Relaxed structures: ZrPt5Co2

In ZrPt5Co2, the spins of the Co atoms were started parallel, alternating in sign from one plane of Co to the next, or absent. Indices refer to the conventional cell of the ordered crystal (I4/mmm). On the tetragonal axes of the simpler crystal in which Zr and Pt aren't told apart, (001) is of the type {001}, (100) is of the type {110} and (110) is of the type {100}. The atoms, the lattice and the sizes of the moments relaxed in each state.

ZrPt5Co2 (I4/mmm), spins ferromagnetic, relaxed in PBEsol:
{"group": "I4/mmm", "cell": {"a": 3.912, "c": 15.171}, "sites": [["Co", "4e", 0, 0, 0.2529], ["Pt", "2b", 0, 0, 0.5], ["Pt", "8g", 0, 0.5, 0.1349], ["Zr", "2a", 0, 0, 0]]}

ZrPt5Co2 (I4/mmm), spins ferromagnetic, relaxed in r2SCAN:
{"group": "I4/mmm", "cell": {"a": 3.931, "c": 15.404}, "sites": [["Co", "4e", 0, 0, 0.2533], ["Pt", "2b", 0, 0, 0.5], ["Pt", "8g", 0, 0.5, 0.1343], ["Zr", "2a", 0, 0, 0]]}

ZrPt5Co2 (I4/mmm), spins ferromagnetic, relaxed in HSE06:
{"group": "I4/mmm", "cell": {"a": 3.978, "c": 15.379}, "sites": [["Co", "4e", 0, 0, 0.2527], ["Pt", "2b", 0, 0, 0.5], ["Pt", "8g", 0, 0.5, 0.1317], ["Zr", "2a", 0, 0, 0]]}

ZrPt5Co2 (I4/mmm), spins alternating (001) planes, relaxed in PBEsol:
{"group": "I4/mmm", "cell": {"a": 3.912, "c": 15.163}, "sites": [["Co", "4e", 0, 0, 0.2529], ["Pt", "2b", 0, 0, 0.5], ["Pt", "8g", 0, 0.5, 0.135], ["Zr", "2a", 0, 0, 0]]}

ZrPt5Co2 (I4/mmm), spins alternating (001) planes, relaxed in r2SCAN:
{"group": "I4/mmm", "cell": {"a": 3.931, "c": 15.43}, "sites": [["Co", "4e", 0, 0, 0.2532], ["Pt", "2b", 0, 0, 0.5], ["Pt", "8g", 0, 0.5, 0.134], ["Zr", "2a", 0, 0, 0]]}

ZrPt5Co2 (I4/mmm), spins alternating (001) planes, relaxed in HSE06:
{"group": "I4/mmm", "cell": {"a": 3.986, "c": 15.309}, "sites": [["Co", "4e", 0, 0, 0.2527], ["Pt", "2b", 0, 0, 0.5], ["Pt", "8g", 0, 0.5, 0.1319], ["Zr", "2a", 0, 0, 0]]}

ZrPt5Co2 (I4/mmm), spins alternating (100) planes, relaxed in PBEsol:
{"group": "I4/mmm", "cell": {"a": 3.904, "c": 15.201}, "sites": [["Co", "4e", 0, 0, 0.2523], ["Pt", "2b", 0, 0, 0.5], ["Pt", "8g", 0, 0.5, 0.1351], ["Zr", "2a", 0, 0, 0]]}

ZrPt5Co2 (I4/mmm), spins alternating (100) planes, relaxed in r2SCAN:
{"group": "I4/mmm", "cell": {"a": 3.958, "c": 15.311}, "sites": [["Co", "4e", 0, 0, 0.253], ["Pt", "2b", 0, 0, 0.5], ["Pt", "8g", 0, 0.5, 0.1345], ["Zr", "2a", 0, 0, 0]]}

ZrPt5Co2 (I4/mmm), spins alternating (100) planes, relaxed in HSE06:
{"group": "I4/mmm", "cell": {"a": 3.991, "c": 15.263}, "sites": [["Co", "4e", 0, 0, 0.253], ["Pt", "2b", 0, 0, 0.5], ["Pt", "8g", 0, 0.5, 0.1328], ["Zr", "2a", 0, 0, 0]]}

ZrPt5Co2 (I4/mmm), spins alternating (110) planes, relaxed in PBEsol:
{"group": "I4/mmm", "cell": {"a": 3.911, "c": 15.173}, "sites": [["Co", "4e", 0, 0, 0.2527], ["Pt", "2b", 0, 0, 0.5], ["Pt", "8g", 0, 0.5, 0.1348], ["Zr", "2a", 0, 0, 0]]}

ZrPt5Co2 (started in I4/mmm), spins alternating (110) planes, relaxed in HSE06:
{"group": "Fmmm", "cell": {"a": 5.65, "b": 5.653, "c": 15.244}, "sites": [["Co", "8i", 0, 0, 0.2529], ["Pt", "4b", 0, 0, 0.5], ["Pt", "16j", 0.25, 0.25, 0.1325], ["Zr", "4a", 0, 0, 0]]}

ZrPt5Co2 (I4/mmm), no spin, relaxed in PBEsol:
{"group": "I4/mmm", "cell": {"a": 3.893, "c": 15.129}, "sites": [["Co", "4e", 0, 0, 0.2532], ["Pt", "2b", 0, 0, 0.5], ["Pt", "8g", 0, 0.5, 0.1351], ["Zr", "2a", 0, 0, 0]]}

ZrPt5Co2 (I4/mmm), no spin, relaxed in r2SCAN:
{"group": "I4/mmm", "cell": {"a": 3.919, "c": 15.181}, "sites": [["Co", "4e", 0, 0, 0.2534], ["Pt", "2b", 0, 0, 0.5], ["Pt", "8g", 0, 0.5, 0.1358], ["Zr", "2a", 0, 0, 0]]}

ZrPt5Co2 (I4/mmm), no spin, relaxed in HSE06:
{"group": "I4/mmm", "cell": {"a": 3.919, "c": 15.14}, "sites": [["Co", "4e", 0, 0, 0.2532], ["Pt", "2b", 0, 0, 0.5], ["Pt", "8g", 0, 0.5, 0.1364], ["Zr", "2a", 0, 0, 0]]}
